Computed properties of Y4HfSi3O14 (R-3m)

Y4HfSi3O14 was derived from Y2Ti2O7 (Fd-3m) by replacing 25% of the Ti by Hf in an ordered pattern, then replacing Ti by Si.

The geometry is from r2SCAN (VASP, 520 eV cutoff) under symmetry constraints. Single-point runs followed with the hybrid PBE0 (VASP). Values from PBEsol (GPAW) and the machine-learned potential SevenNet-0+D3(BJ) follow a separate relaxation.

Computing times, on virtual CPUs of a shared Intel Xeon server
Method | k-points | One run
r2SCAN (VASP) | 3×3×3 | not given
r2SCAN (GPAW) | 3×3×3 | 16 min on 8 CPUs
PBEsol (GPAW) | 3×3×3 | 3.1 min on 4 CPUs
LAK (VASP) | 3×3×3 | not given
PBE0 (VASP) | 2×2×2 | not given
SevenNet-0+D3(BJ) | n/a | under 1 s on 1 CPU
One run is the wall time to compute the 22-atom cell from scratch, at fixed geometry with those k-points, plus any analysis of its bands, orbitals and charges, which differs between methods.

The crystal is trigonal, R-3m (No. 166, hexagonal axes), with a = 6.930 Å, c = 17.134 Å. Its sites are O 6c (0, 0, 0.3759), 18h (0.1298, 0.2597, 0.1834), 18h (0.2901, 0.1451, 0.0630); Hf 3a (0, 0, 0); Si 9d (0, 1/2, 1/2); Y 3b (0, 0, 1/2), 9e (0, 1/2, 0). Y has 8 O at 2.13 to 2.61 Å; Hf has 6 O at 2.05 Å; Si has 6 O at 1.80 to 1.84 Å.

Band gap (eV): r2SCAN gives 4.54, PBE0 gives 6.44, PBEsol gives 3.89
Formation energy (eV/atom): r2SCAN gives −3.534, PBEsol gives −3.298, SevenNet-0+D3(BJ) gives −3.314
Volume per atom (Å³): r2SCAN gives 10.80, PBEsol gives 10.76, SevenNet-0+D3(BJ) gives 10.90
Bulk modulus (GPa): SevenNet-0+D3(BJ) gives 219
Harmonic-mean electron mass (m_e): r2SCAN gives 0.995
Harmonic-mean hole mass (m_e): r2SCAN gives 1.58

In r2SCAN the gap is indirect; the valence edge is mainly O p; the conduction edge is mainly Y d and Hf d.

At 0 K, SevenNet-0+D3(BJ) finds it unstable, with imaginary vibration at the zone centre (down to 47i cm⁻¹).